Trigonal In2SSe2 from first principles

This crystal was modelled from Bi2SSe2 (R-3m) by replacing Bi by In.

We optimised the atoms and lattice with plane-wave HSE06+D3 in VASP, keeping the symmetry. We then ran RPA@r2SCAN (VASP) on the result. For comparison we relaxed it with r2SCAN+D3(BJ) (our DFT code).

Computing times, on virtual CPUs of a shared AMD EPYC server
Method | k-points | One run
HSE06+D3 (VASP) | 4×4×4 | not given
r2SCAN+D3(BJ) (our DFT code) | 7×7×7 | 30 s on 1 CPU
r2SCAN (VASP) | 7×7×7 | not given
rMGGAC (VASP) | 7×7×7 | not given
DD-RSH-CAM (our DFT code) | 4×4×4 | 47 s on 1 CPU
RPA@r2SCAN (VASP) | n/a | not given
One run is the wall time to compute the 5-atom cell from scratch, at fixed geometry with those k-points, plus any analysis of its bands, orbitals and charges, which differs between methods. One run of DD-RSH-CAM (our DFT code) leaves out the run for its permittivity. Semilocal runs correct the energies, forces and stresses of HSE06+D3 (VASP) for a coarse k-mesh, and a single run's time leaves them out. The RPA's time for a cell covers about twenty starts of its program, on the primitive cell and several k-meshes, which count as one run.

A machine-learned potential finds that this structure, once disturbed, distorts and gains at least 14 meV per atom. The formation energy's elemental references include the S8 molecule. The RPA's numerical error is about 5 meV per atom in a crystal with a clear gap and 15 in one without, or at times three times that, so it doesn't resolve smaller differences. HSE06+D3 (VASP): In tests on layered crystals, this functional mostly had a layer's own lattice within 1%, but put the layers 2 to 3% too far apart. The HSE06+D3 k-mesh is coarse, which can put its gap about 0.05 eV off.

The crystal is trigonal (R-3m). Its primitive cell in JSON:
{"lattice_angstrom": [[1.9507, 3.3787, 0.0], [-1.9507, 3.3787, 0.0], [0.0, -2.2525, 9.3429]], "species": ["S", "Se", "Se", "In", "In"], "fractional": [[0.0, 0.0, 0.0], [0.2231, 0.2231, 0.6694], [0.7769, 0.7769, 0.3306], [0.396, 0.396, 0.188], [0.604, 0.604, 0.812]]}

Method | Band gap (eV) | Formation energy (eV/atom) | Volume per atom (Å³) | Harmonic-mean electron mass (m_e)
HSE06+D3 | 1.04 | n/a | 24.63 | n/a
r2SCAN+D3(BJ) | 0.58 | −0.703 | 24.48 | 0.253
RPA@r2SCAN | n/a | −0.662 | n/a | n/a

In HSE06+D3 the conduction edge is mainly In s and Se p. Local-orbital LDA in the program CP2K disagrees on the band gap, giving 0.00 eV. rVV10 in our DFT code disagrees on the band gap, giving 0.00 eV.

At 0 K, HSE06+D3 finds it unstable, with imaginary vibration at the zone centre (down to 130i cm⁻¹).